Computed properties of InScNAs (P3m1)

This crystal was derived from InGaNAs (P3m1; itself made from GaN by substitution) by replacing Ga by Sc.

Method
Structure relaxed by PBE in the program Quantum ESPRESSO. Also run on that structure: SCAN (VASP). Relaxed separately: the machine-learned potential PET-OMAD-S.

Computing times, on virtual CPUs of a shared server
Method | k-points | One run
PBE (Quantum ESPRESSO) | 12×12×6 | 2.9 min on 2 CPUs
SCAN (VASP) | 12×12×6 | not given
PET-OMAD-S | n/a | under 1 s on 1 CPU
One run is the wall time to compute the 4-atom cell from scratch, at fixed geometry with those k-points, plus any analysis of its bands, orbitals and charges, which differs between methods.

Structure
data_InScNAs
_symmetry_space_group_name_H-M 'P3m1'
_symmetry_Int_Tables_number 156
_cell_length_a 3.881
_cell_length_b 3.881
_cell_length_c 6.386
_cell_angle_alpha 90
_cell_angle_beta 90
_cell_angle_gamma 120
loop_
_atom_site_label
_atom_site_fract_x
_atom_site_fract_y
_atom_site_fract_z
N1 0.3333 0.6667 0.8969
Sc1 0 0 0.9392
As1 0 0 0.3615
In1 0.3333 0.6667 0.5524

Sc has 1 As at 2.70 and 3 N at 2.26 Å; In has 3 As at 2.55 and 1 N at 2.20 Å.

Stability
At 0 K, PBE in the program VASP finds no imaginary vibration at the zone centre.

Properties
Property | Method and value
Band gap (eV) | PBE gives 0.17, SCAN gives 0.37
Formation energy (eV/atom) | PBE gives −0.569, PET-OMAD-S gives −0.622
Volume per atom (Å³) | PBE gives 20.82, PET-OMAD-S gives 20.05
Bulk modulus (GPa) | PET-OMAD-S gives 83
Harmonic-mean hole mass (m_e) | SCAN gives 0.22
Shear modulus (GPa) | PET-OMAD-S gives 16
Highest TO phonon at Γ (cm⁻¹) | PET-OMAD-S gives 460

The PBE gap is so narrow that the bands may be crossed or inverted.